Relaxed structures: Ge3C2

Hydrostatic pressure was applied to Ge3C2. The atoms and the lattice relaxed at each pressure.

Ge3C2 (Imm2), unstable to distortion according to a learned potential, relaxed in LDA (SIESTA):
{"group": "Imm2", "cell": {"a": 2.966, "b": 2.973, "c": 31.181}, "sites": [["C", "2a", 0, 0, 0.164], ["C", "2b", 0, 0.5, 0.1368], ["C", "2b", 0, 0.5, 0.2687], ["C", "2b", 0, 0.5, 0.6909], ["Ge", "2a", 0, 0, 0.3074], ["Ge", "2a", 0, 0, 0.5967], ["Ge", "2a", 0, 0, 0.7303], ["Ge", "2a", 0, 0, 0.9504], ["Ge", "2b", 0, 0.5, 0.5302], ["Ge", "2b", 0, 0.5, 0.8745]]}

Ge3C2 (Imm2), at 4 GPa, relaxed in rev-vdW-DF2 (Quantum ESPRESSO):
{"group": "Imm2", "cell": {"a": 2.95, "b": 2.963, "c": 31.134}, "sites": [["C", "2a", 0, 0, 0.1364], ["C", "2a", 0, 0, 0.269], ["C", "2a", 0, 0, 0.6908], ["C", "2b", 0, 0.5, 0.1637], ["Ge", "2a", 0, 0, 0.5299], ["Ge", "2a", 0, 0, 0.8752], ["Ge", "2b", 0, 0.5, 0.308], ["Ge", "2b", 0, 0.5, 0.5961], ["Ge", "2b", 0, 0.5, 0.7304], ["Ge", "2b", 0, 0.5, 0.9506]]}

Ge3C2 (Imm2), at 4 GPa, relaxed in LDA (SIESTA):
{"group": "Imm2", "cell": {"a": 2.935, "b": 2.939, "c": 30.86}, "sites": [["C", "2a", 0, 0, 0.1363], ["C", "2a", 0, 0, 0.2691], ["C", "2a", 0, 0, 0.6905], ["C", "2b", 0, 0.5, 0.1635], ["Ge", "2a", 0, 0, 0.529], ["Ge", "2a", 0, 0, 0.8756], ["Ge", "2b", 0, 0.5, 0.3082], ["Ge", "2b", 0, 0.5, 0.5958], ["Ge", "2b", 0, 0.5, 0.7304], ["Ge", "2b", 0, 0.5, 0.9515]]}

Ge3C2 (Imm2), at 8 GPa, relaxed in rev-vdW-DF2 (Quantum ESPRESSO):
{"group": "Imm2", "cell": {"a": 2.921, "b": 2.929, "c": 30.812}, "sites": [["C", "2a", 0, 0, 0.1358], ["C", "2a", 0, 0, 0.2695], ["C", "2a", 0, 0, 0.6904], ["C", "2b", 0, 0.5, 0.1632], ["Ge", "2a", 0, 0, 0.5286], ["Ge", "2a", 0, 0, 0.8763], ["Ge", "2b", 0, 0.5, 0.3089], ["Ge", "2b", 0, 0.5, 0.595], ["Ge", "2b", 0, 0.5, 0.7305], ["Ge", "2b", 0, 0.5, 0.9519]]}

Ge3C2 (Imm2), at 8 GPa, relaxed in LDA (SIESTA):
{"group": "Imm2", "cell": {"a": 2.908, "b": 2.91, "c": 30.602}, "sites": [["C", "2a", 0, 0, 0.136], ["C", "2a", 0, 0, 0.2695], ["C", "2a", 0, 0, 0.6903], ["C", "2b", 0, 0.5, 0.1632], ["Ge", "2a", 0, 0, 0.5282], ["Ge", "2a", 0, 0, 0.8764], ["Ge", "2b", 0, 0.5, 0.3089], ["Ge", "2b", 0, 0.5, 0.5951], ["Ge", "2b", 0, 0.5, 0.7305], ["Ge", "2b", 0, 0.5, 0.9518]]}

Ge3C2 (Imm2), at 16 GPa, relaxed in rev-vdW-DF2 (Quantum ESPRESSO):
{"group": "Imm2", "cell": {"a": 2.869, "b": 2.875, "c": 30.364}, "sites": [["C", "2a", 0, 0, 0.1627], ["C", "2b", 0, 0.5, 0.1353], ["C", "2b", 0, 0.5, 0.2702], ["C", "2b", 0, 0.5, 0.6899], ["Ge", "2a", 0, 0, 0.3101], ["Ge", "2a", 0, 0, 0.5939], ["Ge", "2a", 0, 0, 0.7306], ["Ge", "2a", 0, 0, 0.9522], ["Ge", "2b", 0, 0.5, 0.5273], ["Ge", "2b", 0, 0.5, 0.8777]]}

Ge3C2 (Imm2), at 16 GPa, relaxed in LDA (SIESTA):
{"group": "Imm2", "cell": {"a": 2.858, "b": 2.86, "c": 30.194}, "sites": [["C", "2a", 0, 0, 0.1627], ["C", "2b", 0, 0.5, 0.1355], ["C", "2b", 0, 0.5, 0.2702], ["C", "2b", 0, 0.5, 0.6899], ["Ge", "2a", 0, 0, 0.31], ["Ge", "2a", 0, 0, 0.5941], ["Ge", "2a", 0, 0, 0.7307], ["Ge", "2a", 0, 0, 0.9521], ["Ge", "2b", 0, 0.5, 0.5271], ["Ge", "2b", 0, 0.5, 0.8776]]}
